Ti3AgS3 (P63/mmc)

This crystal was built from Mo3AgS3 (P63/m; itself made from Mo3AgSe3 by substitution) by replacing Mo by Ti.

We optimised the atoms and lattice with plane-wave LDA in VASP, keeping the symmetry. For comparison we relaxed it with the machine-learned potential PET-MAD-S 1.6.

Computing times, on virtual CPUs of a shared server
Method | k-points | One run
LDA (VASP) | 5×5×7 | 3.2 min on 1 CPU
SCAN (VASP) | 5×5×7 | 5.9 min on 2 CPUs
PET-MAD-S 1.6 | n/a | under 1 s on 1 CPU
One run is the wall time to compute the 14-atom cell from scratch, at fixed geometry with those k-points, plus any analysis of its bands, orbitals and charges, which differs between methods.

The density of states is a broadened average over interpolated bands, and can be 20% or more from the value at the Fermi level itself. The formation energy's elemental references include the S8 molecule.

data_Ti3AgS3
_symmetry_space_group_name_H-M 'P63/mmc'
_symmetry_Int_Tables_number 194
_cell_length_a 8.01
_cell_length_b 8.01
_cell_length_c 4.47
_cell_angle_alpha 90
_cell_angle_beta 90
_cell_angle_gamma 120
loop_
_atom_site_label
_atom_site_fract_x
_atom_site_fract_y
_atom_site_fract_z
S1 0.3835 0.1917 0.25
Ti1 0.1351 0.2701 0.25
Ag1 0.3333 0.6667 0.25

At 0 K, PET-MAD-S 1.6 finds it unstable, with imaginary vibration at the zone centre (down to 65i cm⁻¹).

Property | Method and value
Formation energy (eV/atom) | LDA gives −0.963, PET-MAD-S 1.6 gives −0.999
Volume per atom (Å³) | LDA gives 17.74, PET-MAD-S 1.6 gives 19.65
Density of states within 0.4 eV of E_F (states/eV per atom) | LDA gives 0.88

It has no band gap in LDA, and the states at the Fermi level are mainly Ti d.